Triclinic TaV3Co4Ge4 from first principles

This crystal was modelled from VCoGe (Pnma) by replacing 25% of the V by W in an ordered pattern, then replacing W by Ta, then rearranging the Ta and V atoms into a pattern of space group P-1.

The geometry is from r2SCAN (our DFT code, 500 eV cutoff) under symmetry constraints. Single-point runs followed with the hybrid HSE06 (our DFT code). Values from PBEsol (our DFT code) follow a separate relaxation.

Computing times, on virtual CPUs of a shared AMD EPYC server
Method | k-points | One run
r2SCAN (our DFT code) | 6×6×6 | 2.5 min on 8 CPUs
r2SCAN (VASP) | 6×6×6 | not given
PBEsol (our DFT code) | 6×6×6 | 95 s on 8 CPUs
r2SCAN (our DFT code, second run) | 6×6×6 | 1.8 min on 4 CPUs
HSE06 (our DFT code) | 6×6×6 | 5.4 min on 16 CPUs
HSE12 (our DFT code) | 6×6×6 | 3.4 min on 16 CPUs
One run is the wall time to compute the 24-atom cell from scratch, at fixed geometry with those k-points, plus any analysis of its bands, orbitals and charges, which differs between methods.

The properties listed below are for a state with no moment on Co. HSE06 tends to make a metal's bands too wide and its moments too large, so a GGA is often nearer to measurement. The density of states is a broadened average over interpolated bands, and can be 20% or more from the value at the Fermi level itself.

Property | r2SCAN | HSE06 | PBEsol
Formation energy (eV/atom) | −0.276 | n/a | −0.407
Volume per atom (Å³) | 12.90 | n/a | 12.76
Density of states within 0.4 eV of E_F (states/eV per atom) | 0.72 | 0.32 | 0.82

It has no band gap in r2SCAN, and the states at the Fermi level are mainly V d and Co d. It has none in HSE06 or HSE12 either.

At 0 K, the machine-learned potential MACE-MPA-0 finds no imaginary vibration at the zone centre.

The crystal is triclinic, P-1 (No. 2), with a = 7.102 Å, b = 7.104 Å, c = 7.850 Å, α = 104.1°, β = 103.6°, γ = 118.0°. Its sites are Ta 2i (0.733, 0.207, 0.186); V 2i (0.229, 0.703, 0.185), 2i (0.545, 0.521, 0.310), 2i (0.043, 0.019, 0.319); Co 2i (0.526, 0.161, 0.440), 2i (0.026, 0.665, 0.437), 2i (0.584, 0.726, 0.056), 2i (0.085, 0.225, 0.065); Ge 2i (0.300, 0.068, 0.130), 2i (0.192, 0.426, 0.882), 2i (0.316, 0.061, 0.621), 2i (0.195, 0.448, 0.386).